Relaxed structures: UCo4Sn

Superlattices of UCo4Sn and UNi4Sn were built with (001) interfaces. Each has n planes of Co and then n of Ni, and n was varied. Each stands free: its atoms and lattice relaxed, so the two kinds of layer share one in-plane lattice. The two pure crystals are given unstrained, in the same structure.

UCo4Sn (F-43m), unstable to distortion according to a learned potential, relaxed in PBEsol (VASP):
{"group": "F-43m", "cell": {"a": 6.853}, "sites": [["Co", "16e", 0.1233, 0.1233, 0.6233], ["Sn", "4c", 0.25, 0.25, 0.25], ["U", "4a", 0, 0, 0]]}

UCo4Sn (F-43m), unstable to distortion according to a learned potential, relaxed in LDA (VASP):
{"group": "F-43m", "cell": {"a": 6.802}, "sites": [["Co", "16e", 0.1233, 0.1233, 0.6233], ["Sn", "4c", 0.25, 0.25, 0.25], ["U", "4a", 0, 0, 0]]}

UCo4Sn (F-43m), unstable to distortion according to a learned potential, relaxed in OFR2 (VASP):
{"group": "F-43m", "cell": {"a": 6.854}, "sites": [["Co", "16e", 0.1232, 0.1232, 0.6232], ["Sn", "4c", 0.25, 0.25, 0.25], ["U", "4a", 0, 0, 0]]}

UCo2Ni2Sn (Imm2), 1 + 1 superlattice, unstable to distortion according to a learned potential, relaxed in LDA (VASP):
{"group": "Imm2", "cell": {"a": 4.754, "b": 4.91, "c": 6.843}, "sites": [["Co", "4d", 0, 0.2475, 0.377], ["Ni", "4c", 0.2489, 0, 0.6242], ["Sn", "2b", 0, 0.5, 0.7514], ["U", "2a", 0, 0, 0.9963]]}

UCo2Ni2Sn (Imm2), 1 + 1 superlattice, unstable to distortion according to a learned potential, relaxed in OFR2 (VASP):
{"group": "Imm2", "cell": {"a": 4.793, "b": 4.953, "c": 6.895}, "sites": [["Co", "4d", 0, 0.2472, 0.623], ["Ni", "4c", 0.2488, 0, 0.3759], ["Sn", "2b", 0, 0.5, 0.2485], ["U", "2a", 0, 0, 0.0036]]}

UNi4Sn (F-43m), relaxed in PBEsol (VASP):
{"group": "F-43m", "cell": {"a": 6.936}, "sites": [["Ni", "16e", 0.1247, 0.1247, 0.6247], ["Sn", "4c", 0.25, 0.25, 0.25], ["U", "4a", 0, 0, 0]]}

UNi4Sn (F-43m), relaxed in OFR2 (VASP):
{"group": "F-43m", "cell": {"a": 6.942}, "sites": [["Ni", "16e", 0.1246, 0.1246, 0.6246], ["Sn", "4c", 0.25, 0.25, 0.25], ["U", "4a", 0, 0, 0]]}
